Trigonal Sn2W2S4Te3Se from first principles

This crystal was modelled from MoReS2Se2 (P3m1; itself made from MoS2 by substitution) by replacing Mo by Sn, then replacing Re by W, then replacing 75% of the Se by Te in an ordered pattern.

How was it computed?
The geometry is from rVV10 (420 eV cutoff) under symmetry constraints. Single-point runs followed with r2SCAN.

Computing times, on virtual CPUs of a shared Intel Xeon (Granite Rapids) server
Method | k-points | One run
rVV10 | 10×10×1 | 1.9 min on 1 CPU
r2SCAN | 10×10×1 | 65 s on 1 CPU
One run is the wall time to compute the 12-atom cell from scratch, at fixed geometry with those k-points, plus any analysis of its bands, orbitals and charges, which differs between methods.

An atom moved by 0.9 Å as the cell relaxed, so its bonds may not be those that it was built with. Its cell repeats the parent's along one axis only, so it is a superlattice, whose gap and energy can be far from those of a well-mixed alloy. A machine-learned potential finds that this structure, once disturbed, distorts and gains at least 14 meV per atom. The density of states is a broadened average over interpolated bands, and can be 20% or more from the value at the Fermi level itself. The formation energy's elemental references include the S8 molecule. The geometry comes from the rVV10 functional, which tends to make lattice constants too large, by up to about 3%.

Where are the atoms?
Trigonal, P3m1 (No. 156), with a = 3.527 Å, c = 27.719 Å
S 1b (1/3, 2/3, 0.3265), 1b (1/3, 2/3, 0.7914), 1a (0, 0, 0.2209), 1a (0, 0, 0.6887)
Te 1b (1/3, 2/3, 0.4463), 1b (1/3, 2/3, 0.9113), 1a (0, 0, 0.0376)
Se 1a (0, 0, 0.5632)
Sn 1b (1/3, 2/3, 0.1637), 1b (1/3, 2/3, 0.6300)
W 1a (0, 0, 0.3780), 1a (0, 0, 0.8424)

What does the calculation predict?
Method | Formation energy (eV/atom) | Volume per atom (Å³) | Density of states within 0.4 eV of E_F (states/eV per atom)
rVV10 | −0.194 | 24.88 | 0.37
r2SCAN | n/a | n/a | 0.32

It has no band gap in rVV10.